Relaxed structures: Ni2VPO7

In Ni2VPO7, every V atom was replaced by Nb, Ta or Bi. Each began in the structure of Ni2VPO7, and the atoms and the lattice relaxed within its symmetry.

Ni2VPO7 (Cm), spin-polarized, relaxed in HISS:
{"group": "Cm", "cell": {"a": 6.272, "b": 8.359, "c": 4.701, "beta": 102.18}, "sites": [["Ni", "4b", 0.0008, 0.1858, 0.9997], ["O", "2a", 0.0821, 0, 0.3256], ["O", "2a", 0.3728, 0.5, 0.7569], ["O", "2a", 0.4726, 0, 0.4645], ["O", "4b", 0.2361, 0.3305, 0.2141], ["O", "4b", 0.2683, 0.1504, 0.7785], ["P", "2a", 0.2706, 0, 0.5972], ["V", "2a", 0.2417, 0.5, 0.4044]]}

Ni2NbPO7 (Cm), spin-polarized, not the ground state, relaxed in PBEsol:
{"group": "Cm", "cell": {"a": 6.347, "b": 8.298, "c": 4.952, "beta": 101.61}, "sites": [["Nb", "2a", 0.2531, 0.5, 0.4057], ["Ni", "4b", 0.4976, 0.3125, 0.994], ["O", "2a", 0.078, 0, 0.3446], ["O", "2a", 0.3778, 0.5, 0.7835], ["O", "2a", 0.4663, 0, 0.4679], ["O", "4b", 0.2399, 0.3141, 0.1983], ["O", "4b", 0.2661, 0.1556, 0.7721], ["P", "2a", 0.268, 0, 0.6025]]}

Ni2NbPO7 (Cm), spin-polarized, not the ground state, relaxed in r2SCAN:
{"group": "Cm", "cell": {"a": 6.38, "b": 8.379, "c": 4.952, "beta": 101.88}, "sites": [["Nb", "2a", 0.251, 0.5, 0.406], ["Ni", "4b", 0.4982, 0.3116, 0.9947], ["O", "2a", 0.0782, 0, 0.3452], ["O", "2a", 0.3773, 0.5, 0.7822], ["O", "2a", 0.4642, 0, 0.4658], ["O", "4b", 0.2399, 0.3157, 0.2006], ["O", "4b", 0.2676, 0.1525, 0.7714], ["P", "2a", 0.2682, 0, 0.6007]]}

Ni2NbPO7 (Cm), spin-polarized, not the ground state, relaxed in r2SCAN+rVV10:
{"group": "Cm", "cell": {"a": 6.373, "b": 8.324, "c": 4.93, "beta": 101.7}, "sites": [["Nb", "2a", 0.2511, 0.5, 0.407], ["Ni", "4b", 0.4989, 0.3112, 0.9956], ["O", "2a", 0.0777, 0, 0.343], ["O", "2a", 0.3762, 0.5, 0.7838], ["O", "2a", 0.4633, 0, 0.463], ["O", "4b", 0.2419, 0.3141, 0.2026], ["O", "4b", 0.2665, 0.1535, 0.7704], ["P", "2a", 0.2673, 0, 0.599]]}

Ni2TaPO7 (Cm), spin-polarized, not the ground state, relaxed in PBEsol:
{"group": "Cm", "cell": {"a": 6.317, "b": 8.299, "c": 4.99, "beta": 101.22}, "sites": [["Ni", "4b", 0.4961, 0.3114, 0.991], ["O", "2a", 0.0779, 0, 0.3517], ["O", "2a", 0.3759, 0.5, 0.7838], ["O", "2a", 0.4674, 0, 0.4665], ["O", "4b", 0.2374, 0.3135, 0.1974], ["O", "4b", 0.2677, 0.1556, 0.7719], ["P", "2a", 0.27, 0, 0.6045], ["Ta", "2a", 0.2566, 0.5, 0.4059]]}

Ni2TaPO7 (Cm), spin-polarized, not the ground state, relaxed in r2SCAN:
{"group": "Cm", "cell": {"a": 6.343, "b": 8.388, "c": 4.982, "beta": 101.57}, "sites": [["Ni", "4b", 0.4967, 0.3107, 0.9926], ["O", "2a", 0.0775, 0, 0.3512], ["O", "2a", 0.3755, 0.5, 0.7827], ["O", "2a", 0.4652, 0, 0.4637], ["O", "4b", 0.2379, 0.3153, 0.1999], ["O", "4b", 0.2693, 0.1524, 0.7711], ["P", "2a", 0.2701, 0, 0.6022], ["Ta", "2a", 0.2542, 0.5, 0.4061]]}

Ni2TaPO7 (Cm), spin-polarized, not the ground state, relaxed in r2SCAN+rVV10:
{"group": "Cm", "cell": {"a": 6.337, "b": 8.333, "c": 4.958, "beta": 101.4}, "sites": [["Ni", "4b", 0.4975, 0.3104, 0.9936], ["O", "2a", 0.077, 0, 0.3488], ["O", "2a", 0.3744, 0.5, 0.7844], ["O", "2a", 0.4642, 0, 0.4606], ["O", "4b", 0.2398, 0.3136, 0.202], ["O", "4b", 0.2682, 0.1534, 0.7701], ["P", "2a", 0.2692, 0, 0.6005], ["Ta", "2a", 0.2542, 0.5, 0.4072]]}

Ni2TaPO7 (Cm), spin-polarized, not the ground state, relaxed in HISS:
{"group": "Cm", "cell": {"a": 6.314, "b": 8.42, "c": 5.001, "beta": 101.83}, "sites": [["Ni", "4b", 0.4945, 0.3094, 0.9899], ["O", "2a", 0.078, 0, 0.3573], ["O", "2a", 0.3772, 0.5, 0.7793], ["O", "2a", 0.4667, 0, 0.4678], ["O", "4b", 0.2343, 0.3184, 0.1978], ["O", "4b", 0.2719, 0.1503, 0.7719], ["P", "2a", 0.2717, 0, 0.6043], ["Ta", "2a", 0.2551, 0.5, 0.4051]]}

Ni2BiPO7 (Cm), held on the lattice of Ni2VPO7, spin-polarized, relaxed in HSE06:
{"group": "Cm", "cell": {"a": 6.295, "b": 8.402, "c": 4.717, "beta": 102.14}, "sites": [["Bi", "2a", 0.256, 0.5, 0.3993], ["Ni", "4b", 0.4996, 0.3096, 0.9989], ["O", "2a", 0.077, 0, 0.3312], ["O", "2a", 0.3469, 0.5, 0.8218], ["O", "2a", 0.4441, 0, 0.4115], ["O", "4b", 0.2544, 0.2927, 0.2183], ["O", "4b", 0.2721, 0.1498, 0.771], ["P", "2a", 0.274, 0, 0.593]]}

Ni2BiPO7 (Cm), held on the lattice of Ni2VPO7, spin-polarized, relaxed in PBEsol:
{"group": "Cm", "cell": {"a": 6.213, "b": 8.281, "c": 4.72, "beta": 101.9}, "sites": [["Bi", "2a", 0.2593, 0.5, 0.411], ["Ni", "4b", 0.4993, 0.3111, 0.006], ["O", "2a", 0.0779, 0, 0.3229], ["O", "2a", 0.3343, 0.5, 0.8436], ["O", "2a", 0.4373, 0, 0.3849], ["O", "4b", 0.2581, 0.2842, 0.2196], ["O", "4b", 0.2743, 0.1538, 0.7654], ["P", "2a", 0.2781, 0, 0.5886]]}

Ni2BiPO7 (Cm), held on the lattice of Ni2VPO7, spin-polarized, relaxed in r2SCAN:
{"group": "Cm", "cell": {"a": 6.269, "b": 8.337, "c": 4.72, "beta": 102.07}, "sites": [["Bi", "2a", 0.2571, 0.5, 0.4029], ["Ni", "4b", 0.0001, 0.1897, 0.0015], ["O", "2a", 0.0776, 0, 0.3272], ["O", "2a", 0.3409, 0.5, 0.8305], ["O", "2a", 0.4411, 0, 0.4012], ["O", "4b", 0.257, 0.2881, 0.2206], ["O", "4b", 0.2721, 0.1513, 0.7684], ["P", "2a", 0.2752, 0, 0.5904]]}

Ni2BiPO7 (Cm), held on the lattice of Ni2VPO7, spin-polarized, relaxed in r2SCAN+rVV10:
{"group": "Cm", "cell": {"a": 6.251, "b": 8.296, "c": 4.706, "beta": 101.94}, "sites": [["Bi", "2a", 0.2573, 0.5, 0.4042], ["Ni", "4b", 0.0007, 0.1899, 0.0018], ["O", "2a", 0.0773, 0, 0.326], ["O", "2a", 0.3375, 0.5, 0.8328], ["O", "2a", 0.44, 0, 0.3959], ["O", "4b", 0.2586, 0.2868, 0.2232], ["O", "4b", 0.2721, 0.1519, 0.7677], ["P", "2a", 0.2754, 0, 0.5889]]}
